Relaxed structures: Li3Ga2

Shear strain was applied to Li3Ga2 between [0001] and [11-20]. The strain is the decrease of the right angle between them, in hundredths of a radian. Only the atoms relaxed in the strained cells.

Li3Ga2 (R-3m), +1.8% shear strain between [0001] and [11-20], relaxed in PBEsol:
{"group": "P-1", "cell": {"a": 4.306, "b": 4.306, "c": 5.16, "alpha": 89.55, "beta": 65.84, "gamma": 60.0}, "sites": [["Ga", "2i", 0.3993, 0.8005, 0.4007], ["Li", "1a", 0, 0, 0], ["Li", "2i", 0.1925, 0.4037, 0.2116]]}

Li3Ga2 (R-3m), +3.6% shear strain between [0001] and [11-20], relaxed in PBEsol:
{"group": "P-1", "cell": {"a": 4.306, "b": 4.306, "c": 5.126, "alpha": 89.09, "beta": 66.17, "gamma": 60.01}, "sites": [["Ga", "2i", 0.3991, 0.8007, 0.4006], ["Li", "1a", 0, 0, 0], ["Li", "2i", 0.1928, 0.4036, 0.2115]]}

Li3Ga2 (R-3m), +5.4% shear strain between [0001] and [11-20], relaxed in PBEsol:
{"group": "P-1", "cell": {"a": 4.307, "b": 4.307, "c": 5.093, "alpha": 88.62, "beta": 66.5, "gamma": 60.02}, "sites": [["Ga", "2i", 0.3989, 0.801, 0.4006], ["Li", "1a", 0, 0, 0], ["Li", "2i", 0.1932, 0.4035, 0.2114]]}

Li3Ga2 (R-3m), +5.4% shear strain between [0001] and [11-20], relaxed in r2SCAN:
{"group": "P-1", "cell": {"a": 4.324, "b": 4.324, "c": 5.127, "alpha": 88.62, "beta": 66.57, "gamma": 60.02}, "sites": [["Ga", "2i", 0.3971, 0.8018, 0.4035], ["Li", "1a", 0, 0, 0], ["Li", "2i", 0.1935, 0.403, 0.2119]]}
